Relaxed structures from a DFT study of interstitial F in CdS (P63mc)

They can include metastable forms and reference structures, such as a clean host or a free molecule. Learned potentials proposed many of the starting structures, and made any amorphous part.

A periodic cell (Cd24FS24, charge -1), relaxed in r2SCAN+rVV10:
49
Lattice="8.2872 0 -6.7361 -4.1436 7.1769 -6.7361 4.1436 7.1769 6.7361" pbc="T T T"
F 4.14 7.172 -12.547
Cd 4.144 4.857 -10.125
Cd 6.177 8.34 -10.118
Cd 2.143 8.357 -10.12
S 4.107 4.815 -7.565
S 6.192 8.32 -7.562
S 2.116 8.374 -7.563
Cd 8.292 2.168 -6.657
Cd 6.238 5.921 -6.743
Cd 2.007 5.971 -6.744
Cd -2.268 6.069 -6.656
Cd 4.168 9.615 -6.743
Cd 6.382 13.266 -6.648
S 4.202 2.397 -4.23
S 2.095 5.952 -4.194
S 6.25 6.016 -4.193
S -0.018 9.537 -4.229
S 4.117 9.582 -4.193
S 8.278 9.62 -4.23
S 8.307 2.498 -4.112
S -1.979 5.929 -4.11
S 6.126 13.121 -4.104
Cd 4.198 4.782 -3.386
Cd 2.054 8.349 -3.389
Cd 6.217 8.42 -3.387
Cd 0.064 4.728 -3.285
Cd 8.328 4.866 -3.286
Cd 4.067 11.952 -3.28
S 2.165 1.233 -0.912
S 10.266 8.423 -0.913
S -0.022 11.854 -0.913
S 0.003 4.657 -0.762
S 4.181 4.8 -0.846
S 8.378 4.849 -0.762
S 2.059 8.319 -0.848
S 6.168 8.395 -0.846
S 4.026 12.003 -0.757
Cd 4.193 2.401 -0.032
Cd 2.054 5.917 -0.025
Cd 6.262 5.995 -0.022
Cd -0.021 9.512 -0.033
Cd 4.09 9.594 -0.022
Cd 8.242 9.6 -0.032
S 2.085 6.021 2.507
S 6.192 5.975 2.511
S 4.18 9.555 2.51
Cd 4.122 4.761 3.318
Cd 2.071 8.422 3.319
Cd 6.271 8.37 3.319

A periodic cell (Cd24FS24, charge +1), relaxed in r2SCAN+rVV10:
49
Lattice="8.2872 0 -6.7361 -4.1436 7.1769 -6.7361 4.1436 7.1769 6.7361" pbc="T T T"
F 5.177 9.525 -10.55
Cd 4.121 4.773 -10.07
Cd 1.893 8.256 -10.037
S 4.11 4.77 -7.557
S 2.054 8.336 -7.554
S 6.257 8.353 -7.531
Cd 4.139 9.562 -6.833
Cd 2.036 5.938 -6.719
Cd 6.171 5.955 -6.729
Cd -0.008 9.558 -6.739
S 7.762 2.721 -4.384
S 4.179 9.635 -4.292
S 4.121 2.417 -4.224
S -2.079 5.892 -4.248
S 2.038 5.986 -4.195
S 6.052 6.099 -4.219
S 0.139 9.583 -4.214
S 8.307 9.58 -4.198
S 6.209 13.129 -4.217
Cd 2.077 1.19 -3.351
Cd 0.007 4.707 -3.422
Cd 2.217 8.379 -3.387
Cd 6.203 8.476 -3.377
Cd 4.107 11.982 -3.378
Cd 4.085 4.787 -3.334
Cd 8.149 5.143 -3.314
Cd -1.419 7.986 -3.164
S -0.045 4.82 -0.887
S 10.279 8.333 -0.876
S 2.065 8.357 -0.857
S 6.176 8.358 -0.853
S 2.037 1.214 -0.803
S 4.114 4.765 -0.814
S 8.237 4.797 -0.843
S 4.115 11.949 -0.847
S -0.033 11.956 -0.828
Cd -0.09 2.401 -0.224
Cd 2.048 13.152 -0.053
Cd 2.038 5.968 -0.033
Cd 6.164 5.985 0.02
Cd 10.327 5.959 -0.012
Cd 0.034 9.58 0.02
Cd 4.12 9.556 -0.017
Cd 8.23 9.551 -0.031
S 2.041 5.948 2.506
S 6.177 5.992 2.548
S 4.147 9.513 2.518
Cd 2.067 8.343 3.325
Cd 4.11 4.779 3.389

A periodic cell (Cd24FS24, atomic moments summing to 0.7 μB), relaxed in r2SCAN+rVV10:
49
Lattice="8.2872 0 -6.7361 -4.1436 7.1769 -6.7361 4.1436 7.1769 6.7361" pbc="T T T"
F 5.681 10.274 -10.303
Cd 4.131 4.811 -10.061
Cd 1.881 8.19 -10.033
S 2.058 8.303 -7.551
S 4.133 4.739 -7.539
S 6.221 8.294 -7.549
Cd -0.012 9.534 -6.76
Cd 8.268 9.544 -6.75
Cd 4.149 9.553 -6.831
Cd 6.162 13.109 -6.755
Cd 2.049 5.911 -6.712
Cd 6.201 5.921 -6.669
S 7.585 2.591 -4.456
S 0.257 9.541 -4.265
S 4.215 9.591 -4.276
S 4.066 2.353 -4.2
S 2.09 5.921 -4.188
S -2.13 6.039 -4.241
S 6.182 6.035 -4.159
S 8.3 9.621 -4.216
S 6.162 13.064 -4.219
Cd 4.182 4.732 -3.364
Cd -0.053 4.837 -3.406
Cd 8.31 4.866 -3.372
Cd 2.259 8.307 -3.387
Cd 6.251 8.424 -3.362
Cd 4.039 11.942 -3.382
Cd -1.699 8.307 -3.304
S -0.046 4.776 -0.883
S 10.288 8.31 -0.887
S 2.059 8.354 -0.862
S -0.062 11.928 -0.87
S 2.032 1.192 -0.819
S 4.112 4.745 -0.836
S 8.211 4.78 -0.841
S 6.171 8.356 -0.827
S 4.097 11.953 -0.838
Cd -0.069 2.361 -0.131
Cd 2.032 5.95 -0.066
Cd 2 13.13 -0.053
Cd 6.155 5.968 0.03
Cd 8.257 9.514 0.003
Cd 4.107 9.555 -0.004
S 2.056 6.064 2.454
S 4.119 9.618 2.529
S 6.114 5.974 2.562
Cd 3.991 4.703 3.321
Cd 2.06 8.404 3.326
Cd 6.128 8.36 3.376

A periodic cell (Cd24FS24, charge +1), relaxed in r2SCAN+rVV10:
49
Lattice="8.2872 0 -6.7361 -4.1436 7.1769 -6.7361 4.1436 7.1769 6.7361" pbc="T T T"
Cd 4.133 4.788 -10.087
Cd 5.958 8.259 -9.848
S 2.124 8.344 -7.676
S 4.117 4.773 -7.555
S 6.138 8.355 -7.385
Cd 2.031 5.968 -6.802
Cd 6.182 5.928 -6.685
Cd -2.086 6.012 -6.707
Cd 4.062 9.613 -6.676
Cd 8.239 9.569 -6.678
F -0.466 9.474 -5.261
S 8.332 2.418 -4.256
S 2.012 5.999 -4.263
S 4.127 2.406 -4.17
S -2.094 6.018 -4.178
S 6.23 6.004 -4.169
S 4.119 9.606 -4.16
S 8.272 9.583 -4.162
S 6.201 13.141 -4.201
S -0.073 9.564 -3.615
Cd 6.266 1.196 -3.502
Cd 4.113 4.86 -3.48
Cd -0.029 4.808 -3.364
Cd 8.291 4.785 -3.366
Cd 6.201 8.402 -3.356
Cd 4.118 12.008 -3.35
Cd 2.191 8.29 -3.3
Cd 10.333 8.387 -3.338
S 1.985 1.147 -0.989
Cd 4.13 2.39 -0.882
S 4.086 4.859 -0.93
S -0.041 4.785 -0.838
S 8.264 4.779 -0.842
S 2.008 8.368 -0.794
S 6.165 8.394 -0.82
S 10.328 8.37 -0.806
S -0.021 11.968 -0.756
S 4.088 11.971 -0.832
Cd -0.001 2.389 -0.062
Cd 6.186 5.98 -0.091
Cd 2.012 5.96 0.012
Cd 10.311 5.98 0.009
Cd 4.085 9.582 -0.011
Cd 8.249 9.559 0.005
S 6.2 5.952 2.449
S 2.061 5.999 2.54
S 4.076 9.607 2.514
Cd 6.13 8.349 3.203
Cd 4.145 4.985 3.48

A periodic cell (Cd24FS24, charge +1), relaxed in r2SCAN+rVV10:
49
Lattice="8.2872 0 -6.7361 -4.1436 7.1769 -6.7361 4.1436 7.1769 6.7361" pbc="T T T"
Cd 4.145 4.798 -10.104
S 2.002 8.301 -7.748
S 6.279 8.349 -7.656
Cd 4.131 9.565 -7.679
S 4.102 4.766 -7.588
Cd 6.188 5.951 -6.85
Cd 8.267 2.369 -6.738
Cd -2.108 5.986 -6.711
Cd 2.095 6.004 -6.709
Cd 8.254 9.604 -6.703
F 3.665 9.727 -5.29
S 4.109 2.39 -4.26
S 6.189 5.963 -4.313
S 0.09 9.574 -4.267
S 6.226 13.083 -4.31
S 8.311 2.379 -4.169
S -2.051 5.945 -4.188
S 2.108 5.986 -4.187
S 8.325 9.581 -4.186
S 4.128 9.572 -3.673
Cd 6.163 1.132 -3.569
Cd 8.306 4.853 -3.535
Cd -1.971 8.354 -3.491
Cd 0.04 4.767 -3.372
Cd 4.172 4.755 -3.384
Cd 6.386 8.256 -3.377
Cd 0.058 11.942 -3.385
Cd 2.089 1.172 -3.345
Cd 1.905 8.25 -3.169
Cd 4.18 12.163 -3.214
S 8.25 4.863 -0.98
S 4.144 4.766 -0.861
S 6.145 8.364 -0.868
S 0.011 11.95 -0.863
S 2.065 1.189 -0.814
S 0 4.755 -0.836
S 10.334 8.372 -0.831
S 2.032 8.342 -0.688
S 4.143 11.977 -0.723
Cd 4.173 2.376 -0.068
Cd 10.349 5.95 -0.112
Cd 8.233 9.548 -0.054
Cd 2.075 5.912 0.008
Cd 6.188 5.964 -0.016
Cd 4.113 9.566 0.052
S 2.147 5.982 2.53
S 6.258 5.97 2.51
S 4.179 9.558 2.565
Cd 2.114 8.368 3.369

A periodic cell (Cd24FS24, atomic moments summing to 0.7 μB), relaxed in r2SCAN+rVV10:
49
Lattice="8.2872 0 -6.7361 -4.1436 7.1769 -6.7361 4.1436 7.1769 6.7361" pbc="T T T"
Cd 2.101 8.366 -10.081
S 6.179 8.354 -7.765
S 2.12 8.358 -7.553
S 4.109 4.769 -7.531
Cd 6.191 6.032 -6.811
Cd 8.213 9.471 -6.814
Cd 4.211 9.579 -6.791
Cd 8.242 2.416 -6.653
Cd 2.047 5.973 -6.711
Cd 0.132 9.646 -6.732
Cd 6.283 13.191 -6.728
F -2.979 7.629 -5.999
S 6.239 6.004 -4.259
S 8.28 9.523 -4.266
S 4.181 2.372 -4.228
S 2.108 5.962 -4.187
S -0.036 9.502 -4.234
S 4.148 9.572 -4.24
S 6.261 13.158 -4.194
S 8.23 2.51 -4.122
S -1.975 5.722 -3.98
Cd -2.185 8.226 -3.679
Cd 4.207 4.777 -3.422
Cd 2.074 8.369 -3.409
Cd 6.207 8.368 -3.397
Cd -0.013 11.89 -3.4
Cd 4.179 11.959 -3.414
Cd 8.32 4.889 -3.344
Cd 8.256 11.868 -3.321
Cd 0.173 4.659 -3.235
S 2.164 1.69 -1.144
S 4.187 4.837 -0.884
S 2.076 8.386 -0.871
S 6.227 8.407 -0.86
S 10.392 8.379 -0.88
S -0.028 11.886 -0.871
S 4.105 12.03 -0.869
S 8.336 4.824 -0.813
S 0.015 4.816 -0.737
Cd 6.253 6.012 -0.054
Cd 4.141 9.612 -0.084
Cd 2.114 6.002 -0.012
Cd 8.327 9.55 -0.028
Cd 2.006 12.803 0.25
S 6.212 5.885 2.48
S 2.124 6.002 2.52
S 4.173 9.544 2.45
Cd 6.238 8.275 3.143
Cd 2.097 8.398 3.32

A periodic cell (Cd24FS24, atomic moments summing to 0.7 μB), relaxed in r2SCAN+rVV10:
49
Lattice="8.2872 0 -6.7361 -4.1436 7.1769 -6.7361 4.1436 7.1769 6.7361" pbc="T T T"
Cd 4.161 4.822 -10.116
Cd 2.127 8.369 -10.052
S 4.073 4.73 -7.575
S 6.19 8.393 -7.552
S 2.075 8.34 -7.517
Cd 6.126 5.944 -6.94
Cd 2.034 5.941 -6.73
Cd 4.128 9.55 -6.651
Cd 8.274 9.538 -6.681
Cd 6.174 13.129 -6.718
Cd 4.164 2.376 -6.643
Cd -0.037 9.357 -6.593
S 6.839 6.246 -4.548
S 8.32 2.398 -4.179
S -2.037 6.003 -4.165
S 2.123 5.985 -4.19
S 8.351 9.618 -4.152
S 6.22 13.17 -4.174
S 4.204 2.419 -4.113
S 0.078 9.526 -4.081
S 4.208 9.528 -4.121
Cd 0.039 4.793 -3.379
Cd 4.151 11.951 -3.364
Cd 2.152 8.338 -3.262
Cd -2.04 8.396 -3.338
Cd 10.4 8.416 -3.295
Cd 0.137 11.957 -3.35
Cd 8.416 4.739 -3.245
Cd 6.292 8.395 -3.236
Cd 3.862 4.631 -3.02
F 5.575 5.973 -2.555
S 2.037 1.11 -0.828
S -0.028 4.751 -0.848
S 8.231 4.754 -0.753
S 10.356 8.36 -0.761
S -0.043 11.918 -0.806
S 4.101 11.942 -0.817
S 2.07 8.332 -0.737
S 6.23 8.412 -0.718
S 3.894 4.597 -0.511
Cd 6.024 5.922 -0.193
Cd 0.014 2.371 0.018
Cd 2.015 13.093 0.037
Cd 4.136 9.566 0.061
Cd 1.913 5.992 0.198
S 6.28 5.965 2.431
S 4.204 9.567 2.594
S 2.183 6.003 2.698
Cd 6.271 8.303 3.362

A periodic cell (Cd24FS24, charge -1), relaxed in r2SCAN+rVV10:
49
Lattice="8.2872 0 -6.7361 -4.1436 7.1769 -6.7361 4.1436 7.1769 6.7361" pbc="T T T"
Cd 2.131 8.357 -10.107
Cd 4.373 4.714 -10.011
F 6.188 3.635 -9.087
S 6.209 8.32 -7.595
S 2.041 8.395 -7.555
S 4.025 4.867 -7.463
Cd 4.217 2.459 -6.758
Cd 6.23 5.883 -6.798
Cd -2.092 6.025 -6.781
Cd 8.239 2.447 -6.747
Cd 4.155 9.529 -6.748
Cd 1.977 6.029 -6.635
Cd 6.252 13.077 -6.631
S -2.011 6.095 -4.279
S 8.217 9.55 -4.284
S 4.216 2.417 -4.193
S 8.31 2.455 -4.189
S 6.237 5.959 -4.224
S 4.137 9.56 -4.206
S 0.026 9.657 -4.204
S 2.006 5.96 -4.11
S 6.363 13.116 -4.106
Cd 2.16 1.201 -3.381
Cd 4.145 4.819 -3.371
Cd 8.361 4.856 -3.369
Cd 6.213 8.344 -3.397
Cd -2.042 8.433 -3.396
Cd 2.053 8.372 -3.381
Cd 4.243 11.959 -3.381
Cd -0.107 4.693 -3.295
Cd 10.362 8.645 -3.244
S 2.107 8.405 -0.852
S 6.287 8.39 -0.855
S 0.014 11.945 -0.851
S 2.053 1.252 -0.848
S 4.184 4.841 -0.818
S 8.324 4.758 -0.817
S 4.122 11.977 -0.849
S 0.138 4.853 -0.742
S 10.372 8.267 -0.71
Cd -0.008 9.538 -0.054
Cd 4.197 9.579 -0.05
Cd 4.124 2.443 -0.007
Cd 6.279 6.004 -0.001
Cd 2.156 6.059 0.111
S 6.3 5.98 2.538
S 4.251 9.533 2.47
S 2.111 6.152 2.632
Cd 4.159 4.881 3.355

A periodic cell (Cd24FS24, charge -1), relaxed in r2SCAN+rVV10:
49
Lattice="8.2872 0 -6.7361 -4.1436 7.1769 -6.7361 4.1436 7.1769 6.7361" pbc="T T T"
Cd 2.043 8.32 -10.14
S 4.2 4.775 -7.596
S 2.07 8.297 -7.596
S 6.182 8.37 -7.582
Cd 4.216 2.38 -6.77
Cd 2.078 5.901 -6.766
Cd 6.273 5.97 -6.757
Cd -0.025 9.477 -6.784
Cd 4.1 9.58 -6.772
S 4.101 2.312 -4.235
S 8.261 2.366 -4.204
S 6.188 5.91 -4.226
S -2.026 5.994 -4.201
S 2.109 6.005 -4.232
S 4.204 9.521 -4.238
S 8.353 9.516 -4.239
S -0.004 9.585 -4.242
S 6.275 13.097 -4.208
Cd 4.112 4.701 -3.407
Cd 6.277 8.301 -3.433
Cd -2.072 8.389 -3.385
Cd 2.089 8.405 -3.43
Cd 8.36 11.905 -3.4
Cd 8.221 4.727 -3.286
Cd 0.06 4.9 -3.253
Cd 4.28 11.85 -3.256
S 2.062 1.107 -0.87
S 4.142 4.658 -0.899
S 2.009 8.39 -0.918
S 6.329 8.379 -0.922
S 8.185 4.811 -0.76
S 10.428 8.358 -0.83
S -0.013 11.96 -0.842
S 0.126 4.841 -0.735
S 4.178 11.792 -0.741
Cd 0.07 2.411 -0.022
Cd 10.318 5.953 -0.024
Cd -0.02 9.57 -0.04
Cd 2.118 13.071 -0.019
Cd 6.044 6.046 0.092
Cd 2.279 6.075 0.12
Cd 4.173 9.3 0.093
F 4.192 7.154 1.009
S 6.38 5.87 2.64
S 4.14 9.705 2.636
S 2.002 5.895 2.656
Cd 4.196 4.82 3.33
Cd 2.16 8.312 3.346
Cd 6.1 8.28 3.27

A periodic cell (Cd24FS24, atomic moments summing to 0.7 μB), relaxed in r2SCAN+rVV10:
49
Lattice="8.2872 0 -6.7361 -4.1436 7.1769 -6.7361 4.1436 7.1769 6.7361" pbc="T T T"
Cd 6.132 8.325 -10.005
S 1.97 8.221 -7.784
S 4.144 4.754 -7.622
S 6.131 8.383 -7.457
Cd 3.956 9.551 -7.019
Cd 6.223 5.935 -6.806
Cd 2.099 5.931 -6.724
Cd -2.072 6.028 -6.732
Cd 0.118 9.533 -6.671
F 2.667 10.021 -5.307
S 4.121 2.434 -4.286
S 8.282 2.354 -4.25
S 6.267 5.883 -4.27
S 6.234 13.106 -4.313
S -2.05 5.982 -4.19
S 2.145 6.059 -4.207
S -0.135 9.536 -4.154
S 8.413 9.574 -4.232
Cd 6.163 1.163 -3.569
S 4.385 9.53 -3.608
Cd 8.371 4.748 -3.459
Cd 2.037 8.48 -3.454
Cd 2.098 1.221 -3.364
Cd 0.068 4.804 -3.437
Cd 4.171 4.788 -3.357
Cd 6.534 8.188 -3.376
Cd 0.059 11.936 -3.416
Cd 8.297 11.963 -3.41
Cd 4.178 12.056 -3.312
S 0.016 4.769 -0.895
S 8.32 4.795 -0.929
S 2.017 8.333 -0.869
S 6.222 8.296 -0.852
S 10.386 8.362 -0.874
S 0.057 11.944 -0.876
S 2.127 1.223 -0.846
S 4.171 4.732 -0.83
S 4.135 11.968 -0.768
Cd 10.404 5.945 -0.111
Cd 4.111 9.525 -0.107
Cd 8.287 9.541 -0.077
Cd 0.039 2.379 -0.05
Cd 6.25 5.889 0.019
Cd 2.093 5.951 -0.044
Cd -0.013 9.562 -0.027
S 2.136 5.985 2.494
S 6.26 6.002 2.544
S 4.218 9.598 2.452
Cd 2.203 8.375 3.329

A periodic cell (Cd48FS48, charge -1), relaxed in r2SCAN+rVV10:
97
Lattice="0 0 13.4722 12.4308 7.1769 0 0 14.3539 0" pbc="T T T"
Cd 2.048 5.913 0.011
Cd 6.279 5.986 0.01
Cd 0 9.511 0.021
Cd 4.103 9.611 0.012
Cd 8.242 9.595 0.021
Cd 10.384 13.091 0.01
Cd 6.145 13.162 0.01
Cd 4.19 16.767 0.021
Cd 8.329 16.791 0.01
Cd 0.005 2.16 0.081
Cd 10.543 6.088 0.082
Cd 1.874 13.259 0.081
F 12.428 21.525 0.936
S 0.011 2.503 2.629
S 10.264 5.929 2.632
S 2.079 6.014 2.555
S 6.189 5.966 2.554
S 4.176 9.547 2.556
S 0.004 9.599 2.563
S 8.317 9.556 2.563
S 2.171 13.101 2.63
S 6.248 13.142 2.555
S 10.36 13.191 2.555
S 4.125 16.731 2.564
S 8.264 16.727 2.555
Cd 10.43 8.342 3.337
Cd 0.001 12.037 3.336
Cd 2.018 15.511 3.341
Cd 4.118 4.772 3.382
Cd 0.004 4.869 3.425
Cd 2.078 8.405 3.382
Cd 6.248 8.352 3.382
Cd 4.219 11.916 3.426
Cd 8.32 11.95 3.381
Cd 6.196 15.529 3.382
Cd 10.359 15.582 3.381
Cd 8.218 19.096 3.428
S 4.139 4.792 5.926
S 2.085 8.372 5.926
S 6.214 8.361 5.926
S 10.359 8.377 5.901
S 0.002 11.957 5.899
S 8.296 11.971 5.926
S 2.078 15.549 5.904
S 6.223 15.537 5.926
S 10.35 15.549 5.925
S 0.002 4.813 5.959
S 4.17 11.944 5.96
S 8.264 19.122 5.962
Cd 0.004 2.396 6.72
Cd 10.359 5.981 6.716
Cd 0.002 9.57 6.729
Cd 8.291 9.569 6.729
Cd 2.076 13.152 6.719
Cd 4.147 16.744 6.729
Cd 2.078 5.988 6.785
Cd 6.207 5.978 6.786
Cd 4.152 9.558 6.785
Cd 6.226 13.154 6.786
Cd 10.358 13.166 6.785
Cd 8.284 16.736 6.785
S 0.004 2.391 9.254
S 2.068 5.963 9.32
S 6.233 5.98 9.321
S 0.002 9.534 9.261
S 4.137 9.577 9.32
S 8.261 9.584 9.261
S 10.368 13.14 9.32
S 2.075 13.151 9.254
S 6.2 13.156 9.321
S 4.175 16.759 9.261
S 8.298 16.755 9.32
S 10.361 20.334 9.252
Cd 4.153 4.78 10.14
Cd 2.068 8.364 10.14
Cd 6.216 8.378 10.14
Cd 10.348 8.381 10.066
Cd 0 11.942 10.066
Cd 8.281 11.959 10.14
Cd 10.366 15.541 10.139
Cd 2.089 15.553 10.064
Cd 6.22 15.554 10.141
Cd 0.002 4.75 10.185
Cd 4.116 11.972 10.185
Cd 8.319 19.153 10.179
S 10.256 8.431 12.569
S 2.179 15.6 12.568
S 12.425 19.013 12.569
S 0.001 4.657 12.709
S 4.184 4.807 12.673
S 2.075 8.318 12.672
S 6.173 8.39 12.673
S 4.036 12.013 12.709
S 8.244 11.988 12.673
S 10.355 15.495 12.672
S 6.261 15.565 12.674
S 8.388 19.192 12.705

A periodic cell (Cd48FS48, charge +1), relaxed in r2SCAN+rVV10:
97
Lattice="0 0 13.4722 12.4308 7.1769 0 0 14.3539 0" pbc="T T T"
Cd 4.124 9.586 0.07
S 0.008 2.4 2.494
S 2.081 5.918 2.507
S 6.223 5.961 2.48
S 10.358 5.996 2.491
S 8.324 9.597 2.47
S 2.029 13.196 2.504
S 6.273 13.195 2.502
S 10.381 13.171 2.494
S 4.154 16.741 2.503
S 8.296 16.754 2.485
S 12.386 16.785 2.512
S 4.159 9.574 2.622
Cd 1.991 8.32 3.198
Cd 4.151 12.074 3.217
Cd 4.166 4.769 3.347
Cd 6.316 8.337 3.277
Cd 10.379 8.38 3.324
Cd 8.321 11.975 3.335
Cd 10.341 15.549 3.348
Cd 6.232 15.58 3.346
Cd 8.305 19.136 3.32
Cd 2.075 1.227 3.352
Cd 12.42 11.951 3.353
Cd 12.414 19.164 3.358
S 2.008 8.323 5.759
S 6.287 8.344 5.844
Cd 4.143 9.577 5.828
S 4.15 12.052 5.776
S 2.081 1.2 5.882
S 0.004 4.786 5.883
S 4.144 4.782 5.878
S 10.373 8.375 5.858
S 0.004 11.966 5.89
S 8.299 11.98 5.867
S 6.228 15.564 5.878
S 10.371 15.557 5.879
S 8.302 19.141 5.854
Cd 0.008 2.394 6.693
Cd 2.079 5.977 6.7
Cd 6.223 5.95 6.677
Cd 10.358 5.99 6.696
Cd 0.018 9.573 6.686
Cd 8.329 9.599 6.681
Cd 2.068 13.161 6.698
Cd 6.228 13.17 6.683
Cd 10.37 13.169 6.699
Cd 4.152 16.744 6.702
Cd 8.3 16.755 6.69
F 3.69 9.745 8.199
S 0.029 2.392 9.226
S 6.237 5.949 9.218
S 2.107 5.997 9.242
S 0.059 9.573 9.236
S 8.336 9.597 9.219
S 2.108 13.148 9.241
S 6.241 13.16 9.226
S 10.393 13.169 9.233
S 4.172 16.741 9.237
S 8.324 16.751 9.223
S 10.386 20.343 9.23
S 4.143 9.589 9.811
Cd 10.392 15.564 10.049
Cd 0.022 4.774 10.054
Cd 4.164 4.766 10.077
Cd 6.412 8.272 10.086
Cd 10.403 8.376 10.066
Cd 0.019 11.97 10.066
Cd 8.325 11.989 10.069
Cd 2.094 15.56 10.062
Cd 6.258 15.569 10.056
Cd 8.332 19.128 10.066
Cd 1.899 8.254 10.303
Cd 4.183 12.195 10.263
S 2.068 1.22 12.594
S 4.149 4.782 12.601
S 8.287 4.802 12.595
S 6.171 8.402 12.61
S 10.347 8.379 12.596
S 8.294 11.972 12.596
S 12.417 11.956 12.585
S 6.216 15.57 12.588
S 10.344 15.551 12.584
S 12.426 19.148 12.594
S 2.037 8.357 12.797
S 4.145 11.998 12.763
Cd 6.212 5.979 13.422
Cd 10.356 5.993 13.431
Cd 8.283 9.583 13.409
Cd 12.417 9.572 13.434
Cd 10.365 13.167 13.433
Cd 4.146 16.743 13.443
Cd 8.286 16.761 13.425
Cd 2.062 5.9 13.459
Cd 2.018 13.208 13.454
Cd 6.274 13.207 13.453
Cd 12.353 16.784 13.464

A periodic cell (Cd48FS48, atomic moments summing to 0.7 μB), relaxed in r2SCAN+rVV10:
97
Lattice="0 0 13.4722 12.4308 7.1769 0 0 14.3539 0" pbc="T T T"
Cd 6.174 5.953 0.025
Cd 10.373 13.123 0.028
Cd 2.05 13.186 0.024
S 2.067 6.099 2.411
S 12.344 9.491 2.408
S 4.244 16.698 2.417
S 6.109 5.91 2.547
S 8.232 9.54 2.513
S 4.14 9.619 2.514
S 6.253 13.135 2.52
S 2.064 13.28 2.549
S 8.334 16.717 2.52
S 12.418 16.797 2.52
S 10.302 20.298 2.509
S 10.461 13.084 2.554
Cd 8.214 4.759 3.327
Cd 6.16 8.307 3.324
Cd 10.31 8.342 3.318
Cd 2.063 8.43 3.34
Cd 8.35 11.944 3.325
Cd 0.011 12.032 3.314
Cd 4.116 12.027 3.322
Cd 6.261 15.527 3.336
Cd 10.407 15.488 3.326
Cd 2.084 1.417 3.409
Cd 0.199 4.652 3.396
Cd 3.952 4.678 3.407
F 2.062 3.611 4.269
S 4.247 4.849 5.946
S 8.313 4.799 5.864
S 2.069 8.341 5.876
S 6.239 8.387 5.863
S 10.373 8.386 5.864
S 4.129 11.925 5.864
S 8.235 11.984 5.864
S 12.311 12.017 5.939
S 2.067 15.436 5.946
S 6.186 15.571 5.875
S 10.32 15.564 5.864
S 12.42 19.097 5.857
Cd 0.046 2.425 6.643
Cd 4.075 2.436 6.643
Cd 2.059 5.895 6.638
Cd 4.146 9.536 6.696
Cd 8.303 9.596 6.69
Cd 2.054 13.062 6.749
Cd 6.157 13.176 6.699
Cd 12.414 16.705 6.692
Cd 8.258 16.77 6.702
Cd 10.389 20.344 6.689
Cd 6.301 6.027 6.761
Cd 10.26 13.2 6.753
S 4.15 2.396 9.211
S 2.069 5.983 9.204
S 4.163 9.576 9.24
S 8.278 9.578 9.234
S 12.427 9.563 9.203
S 6.202 13.157 9.24
S 12.42 16.742 9.235
S 8.302 16.753 9.242
S 10.363 20.321 9.234
S 6.243 5.993 9.284
S 2.064 13.124 9.278
S 10.325 13.169 9.283
Cd 4.139 4.787 10.034
Cd 2.081 8.375 10.035
Cd 10.357 8.37 10.032
Cd 12.429 11.959 10.023
Cd 2.076 15.549 10.019
Cd 6.22 15.56 10.05
Cd 6.224 8.381 10.112
Cd 4.145 11.958 10.112
Cd 8.263 11.962 10.107
Cd 10.362 15.555 10.118
Cd 8.302 19.133 10.111
Cd 12.42 19.122 10.109
S 4.128 4.779 12.573
S 8.258 4.775 12.643
S 2.06 8.402 12.572
S 6.194 8.351 12.644
S 10.325 8.353 12.573
S 4.122 11.977 12.647
S 8.279 11.955 12.642
S 12.42 11.952 12.566
S 2.063 15.54 12.557
S 6.229 15.542 12.585
S 12.418 19.145 12.644
S 10.358 15.526 12.652
Cd 2.056 5.994 13.377
Cd 12.414 9.552 13.374
Cd 4.137 16.734 13.378
Cd 10.336 5.981 13.45
Cd 4.124 9.572 13.452
Cd 8.278 9.552 13.451
Cd 6.206 13.167 13.462
Cd 8.282 16.735 13.467
Cd 12.428 16.743 13.462
